Relaxed structures: WMoTeSe3

A uniaxial stress strained WMoTeSe3 along [001]. Positive strain is tensile. Indices refer to the conventional cell of the ordered crystal (Cm). On the hexagonal axes of the simpler crystal in which Se and Te aren't told apart, [001] is of the type <10-10>. The atoms and the rest of the lattice relaxed, so that the only stress is the imposed one.

WMoTeSe3 (P1), -1% uniaxial strain along [001], relaxed in r2SCAN+rVV10:
{"group": "Cm", "cell": {"a": 27.636, "b": 3.367, "c": 5.754, "beta": 101.84}, "sites": [["Mo", "2a", 0.4984, 0.5, 0.0014], ["Mo", "2a", 0.4985, 0, 0.4938], ["Se", "2a", 0.0595, 0.5, 0.2232], ["Se", "2a", 0.1869, 0, 0.1916], ["Se", "2a", 0.1886, 0.5, 0.6894], ["Se", "2a", 0.3097, 0, 0.3104], ["Se", "2a", 0.4373, 0, 0.103], ["Se", "2a", 0.4386, 0.5, 0.6046], ["Te", "2a", 0.0679, 0, 0.7324], ["Te", "2a", 0.318, 0.5, 0.8184], ["W", "2a", 0.2483, 0, 0.9204], ["W", "2a", 0.2486, 0.5, 0.4115]]}

WMoTeSe3 (P1), -1% uniaxial strain along [001], relaxed in rVV10 (doubtful: it relaxed to a cell whose proportions differ from the given one's by over 8%):
{"group": "Cm", "cell": {"a": 27.71, "b": 3.421, "c": 5.843, "beta": 101.96}, "sites": [["Mo", "2a", 0.0015, 0.5, 0.5056], ["Mo", "2a", 0.0016, 0, 0.9981], ["Se", "2a", 0.0623, 0, 0.3959], ["Se", "2a", 0.0636, 0.5, 0.8971], ["Se", "2a", 0.1893, 0.5, 0.6893], ["Se", "2a", 0.3124, 0, 0.3123], ["Se", "2a", 0.3142, 0.5, 0.8096], ["Se", "2a", 0.4396, 0, 0.7754], ["Te", "2a", 0.181, 0, 0.1813], ["Te", "2a", 0.4311, 0.5, 0.2662], ["W", "2a", 0.2514, 0, 0.5892], ["W", "2a", 0.2518, 0.5, 0.0801]]}

WMoTeSe3 (P1), +1% uniaxial strain along [001], relaxed in r2SCAN+rVV10:
{"group": "Cm", "cell": {"a": 27.55, "b": 3.353, "c": 5.871, "beta": 102.1}, "sites": [["Mo", "2a", 0.0015, 0.5, 0.5064], ["Mo", "2a", 0.0015, 0, 0.9976], ["Se", "2a", 0.0612, 0, 0.3932], ["Se", "2a", 0.0627, 0.5, 0.895], ["Se", "2a", 0.1903, 0.5, 0.6917], ["Se", "2a", 0.3112, 0, 0.3125], ["Se", "2a", 0.3131, 0.5, 0.8102], ["Se", "2a", 0.4405, 0, 0.7749], ["Te", "2a", 0.1823, 0, 0.1839], ["Te", "2a", 0.4322, 0.5, 0.2658], ["W", "2a", 0.2514, 0, 0.5896], ["W", "2a", 0.2517, 0.5, 0.0792]]}

WMoTeSe3 (P1), +1% uniaxial strain along [001], relaxed in rVV10 (doubtful: it relaxed to a cell whose proportions differ from the given one's by over 8%):
12
Lattice="0.0007 3.4073 0.0002 -5.9609 0.0012 0.0006 2.9274 -1.7033 13.4961" pbc="T T T"
Mo -5.933 0.001 0.044
Mo -3.005 1.704 0.043
Se -1.981 0 1.679
Se -4.961 1.705 1.719
Te -0.033 0 4.893
Se -3.013 1.705 5.108
W -2.048 0.001 6.785
W 0.999 1.704 6.796
Se -0.045 0 8.428
Se -2.997 1.705 8.482
Te 0.95 1.705 11.643
Se -2.036 0.002 11.867

WMoTeSe3 (P1), +2% uniaxial strain along [001], relaxed in r2SCAN+rVV10:
{"group": "Cm", "cell": {"a": 27.504, "b": 3.347, "c": 5.929, "beta": 102.24}, "sites": [["Mo", "2a", 0.4984, 0.5, 0.0035], ["Mo", "2a", 0.4984, 0, 0.4941], ["Se", "2a", 0.0594, 0.5, 0.2266], ["Se", "2a", 0.1868, 0, 0.1884], ["Se", "2a", 0.1888, 0.5, 0.686], ["Se", "2a", 0.3097, 0, 0.3067], ["Se", "2a", 0.4373, 0, 0.1066], ["Se", "2a", 0.4388, 0.5, 0.6085], ["Te", "2a", 0.0676, 0, 0.7356], ["Te", "2a", 0.3176, 0.5, 0.8144], ["W", "2a", 0.2482, 0, 0.9203], ["W", "2a", 0.2486, 0.5, 0.4092]]}

WMoTeSe3 (P1), +2% uniaxial strain along [001], relaxed in rVV10 (doubtful: it relaxed to a cell whose proportions differ from the given one's by over 8%):
{"group": "Cm", "cell": {"a": 27.577, "b": 3.401, "c": 6.02, "beta": 102.37}, "sites": [["Mo", "2a", 0.0015, 0.5, 0.5055], ["Mo", "2a", 0.0015, 0, 0.9961], ["Se", "2a", 0.062, 0, 0.3921], ["Se", "2a", 0.0636, 0.5, 0.8936], ["Se", "2a", 0.1892, 0.5, 0.6928], ["Se", "2a", 0.3122, 0, 0.3155], ["Se", "2a", 0.3142, 0.5, 0.8127], ["Se", "2a", 0.4396, 0, 0.772], ["Te", "2a", 0.1814, 0, 0.1851], ["Te", "2a", 0.4313, 0.5, 0.2632], ["W", "2a", 0.2514, 0, 0.5914], ["W", "2a", 0.2518, 0.5, 0.0799]]}

WMoTeSe3 (P1), +2% uniaxial strain along [001], other dimensions held, relaxed in r2SCAN+rVV10:
12
Lattice="0.0013 3.3594 -0.0001 -5.9288 0 -0.0014 2.9158 -1.6796 13.5052" pbc="T T T"
Mo -5.901 0 0.041
Mo -2.992 1.68 0.04
Se -1.969 0 1.641
Se -4.935 1.68 1.684
Te -0.032 0 4.936
Se -2.995 1.68 5.149
W -2.033 0 6.79
W 0.999 1.68 6.799
Se -0.042 0 8.395
Se -2.982 1.68 8.448
Te 0.951 1.68 11.688
Se -2.019 0 11.909

WMoTeSe3 (P1), +2% uniaxial strain along [001], other dimensions held, relaxed in rVV10 (doubtful: it relaxed to a cell whose proportions differ from the given one's by over 8%):
12
Lattice="-0.0005 3.4144 0 -6.0199 0.0031 0.0002 2.958 -1.7086 13.5321" pbc="T T T"
Mo -5.989 0.003 0.043
Mo -3.036 1.709 0.042
Se -1.997 0.002 1.671
Se -5.008 1.71 1.714
Te -0.037 0 4.918
Se -3.047 1.709 5.131
W -2.07 0.001 6.803
W 1.01 1.707 6.814
Se -0.048 0 8.438
Se -3.031 1.709 8.494
Te 0.963 1.707 11.685
Se -2.051 0.002 11.908
